Relaxed structures: Cd2SSe

In Cd2SSe, one Cd atom in 12 (site 1 of 6) was replaced by Cu or In. All runs used one cell of 24 atoms, in which the atoms and the lattice relaxed.

Cu substituting for Cd (site 1 of 6) in Cd2SSe (Pm), 1 in 12, spin-polarized, relaxed in r2SCAN:
24
Lattice="-7.2611 4.1953 0.0064 7.2611 4.1953 -0.0064 0.009 -4.1953 -10.3592" pbc="T T T"
Cd -0.015 0 -10.275
Cu 0.027 4.195 -10.22
S -0.004 4.195 -7.917
S 0.01 0 -7.742
Se -3.625 2.106 -7.736
Se 3.636 2.089 -7.743
Cd 1.126 -2.14 -6.933
Cd 1.126 2.14 -6.933
Cd -2.35 0 -6.827
Cd -2.301 4.195 -6.821
S -6.071 2.096 -4.38
S 1.19 2.099 -4.386
S -2.397 0 -4.293
S -2.397 4.195 -4.261
Cd 2.41 4.195 -3.599
Cd 2.396 0 -3.546
Cd -1.185 2.086 -3.444
Cd -1.185 6.304 -3.444
Se 2.4 4.195 -0.95
Se -5.031 4.195 -0.868
Se -1.102 1.944 -0.797
Se -1.102 6.446 -0.797
Cd -3.619 2.121 -0.012
Cd -3.619 6.269 -0.012

Cu substituting for Cd (site 1 of 6) in Cd2SSe (Pm), 1 in 12, spin-polarized, relaxed in PBEsol:
24
Lattice="-7.19 4.1597 0.0062 7.19 4.1597 -0.0062 0.0087 -4.1597 -10.2573" pbc="T T T"
Cd -0.03 0 -10.179
Cu 0.026 4.16 -10.116
S 0.001 4.16 -7.849
S 0.011 0 -7.666
Se -3.591 2.089 -7.663
Se 3.6 2.07 -7.669
Cd 1.11 -2.124 -6.863
Cd 1.11 2.124 -6.863
Cd -2.327 0 -6.758
Cd -2.272 4.16 -6.756
S -6.01 2.079 -4.335
S 1.18 2.081 -4.341
S -2.373 0 -4.248
S -2.372 4.16 -4.222
Cd 2.386 4.16 -3.561
Cd 2.375 0 -3.509
Cd -1.175 2.071 -3.408
Cd -1.175 6.248 -3.408
Se -4.991 4.16 -0.856
Se 2.375 4.16 -0.935
Se -1.086 1.92 -0.786
Se -1.086 6.399 -0.786
Cd -3.58 2.111 -0.018
Cd -3.58 6.208 -0.018

In substituting for Cd (site 1 of 6) in Cd2SSe (Pm), 1 in 12, relaxed in r2SCAN:
24
Lattice="-7.3772 4.2588 0.0115 7.3772 4.2588 -0.0115 0.0163 -4.2588 -10.4858" pbc="T T T"
Cd 3.691 -2.1 -10.465
Cd 3.691 2.1 -10.465
In 0.043 4.259 -10.382
Cd 0.038 0 -10.347
S 0.006 0 -7.806
Se -3.687 2.129 -7.816
Se 3.69 2.13 -7.828
S 0.011 4.259 -7.816
Cd 1.183 -2.114 -6.949
Cd -2.392 0 -6.91
Cd 1.183 2.114 -6.949
Cd -2.404 4.259 -6.898
S -2.446 0 -4.357
S -6.152 2.129 -4.389
S 1.225 2.13 -4.401
S -2.434 4.259 -4.349
Cd 2.466 0 -3.659
Cd -1.214 2.126 -3.596
Cd 6.164 2.133 -3.608
Cd 2.458 4.259 -3.639
Se 2.427 4.259 -0.959
Se -1.209 2.125 -0.893
Se -4.917 4.259 -0.944
Se -1.209 6.393 -0.893

In substituting for Cd (site 1 of 6) in Cd2SSe (Pm), 1 in 12, relaxed in PBEsol:
24
Lattice="-7.3149 4.2213 0.0106 7.3149 4.2213 -0.0106 0.015 -4.2213 -10.3905" pbc="T T T"
Cd 3.657 -2.08 -10.365
Cd 3.657 2.08 -10.365
In 0.037 4.221 -10.296
Cd 0.042 0 -10.245
Se 3.659 2.112 -7.752
S 0.008 0 -7.73
Se -3.656 2.109 -7.742
S 0.01 4.221 -7.741
Cd 1.171 -2.097 -6.887
Cd 1.171 2.097 -6.887
Cd -2.368 0 -6.843
Cd -2.382 4.221 -6.836
S 1.214 2.112 -4.361
S -2.425 0 -4.313
S -6.101 2.11 -4.35
S -2.414 4.221 -4.309
Cd 2.443 0 -3.632
Cd -1.203 2.107 -3.567
Cd 6.112 2.115 -3.578
Cd 2.437 4.221 -3.61
Se 2.406 4.221 -0.952
Se -1.207 2.121 -0.889
Se -4.867 4.221 -0.941
Se -1.207 6.322 -0.889
